Relaxed structures: BaMn2P2

Films of BaMn2P2 with (101) faces were cut to different thicknesses. Each has the bulk's composition, and bare surfaces. The in-plane lattice was held at the bulk's, and all atoms relaxed.

BaMn2P2 (I4/mmm), spin-polarized, relaxed in PBEsol (VASP):
{"group": "I4/mmm", "cell": {"a": 3.764, "c": 12.64}, "sites": [["Ba", "2a", 0, 0, 0], ["Mn", "4d", 0, 0.5, 0.25], ["P", "4e", 0, 0, 0.347]]}

The (101) surface of BaMn2P2 (I4/mmm), 3.6 Å film, spin-polarized, relaxed in PBEsol (VASP):
5
Lattice="3.7639 0 0 -1.8819 6.5944 0 0 0 15.5035" pbc="T T F"
P 1.882 1.161 6.537
Mn 0 2.273 6.902
Ba 1.882 5.52 7.752
Mn 1.882 2.173 8.602
P 0 3.286 8.967

The (101) surface of BaMn2P2 (I4/mmm), 7.2 Å film, spin-polarized, relaxed in PBEsol (VASP):
10
Lattice="3.7639 0 0 -1.8819 6.5944 0 0 0 19.1106" pbc="T T F"
P 1.882 1.281 6.526
Mn 0 2.348 6.998
Ba 1.882 5.564 7.659
Mn 1.882 1.997 8.692
P 0 3.179 9.092
P 1.882 0.193 10.019
Mn 0 1.375 10.419
Ba 1.882 4.403 11.452
Mn 1.882 1.024 12.112
P 0 2.091 12.585

The (101) surface of BaMn2P2 (I4/mmm), 10.8 Å film, spin-polarized, relaxed in PBEsol (VASP):
15
Lattice="3.7639 0 0 -1.8819 6.5944 0 0 0 22.7178" pbc="T T F"
P 1.882 1.217 6.518
Mn 0 2.294 6.963
Ba 1.882 5.558 7.71
Mn 1.882 1.974 8.674
P 0 3.151 9.036
P 1.882 0.242 10.083
Mn 0 1.411 10.47
Ba 1.882 4.446 11.359
Mn 1.882 0.887 12.248
P 0 2.056 12.635
P 0 5.742 13.682
Mn 0 0.324 14.044
Ba 1.882 3.335 15.008
Mn 1.882 0.004 15.755
P 0 1.082 16.2
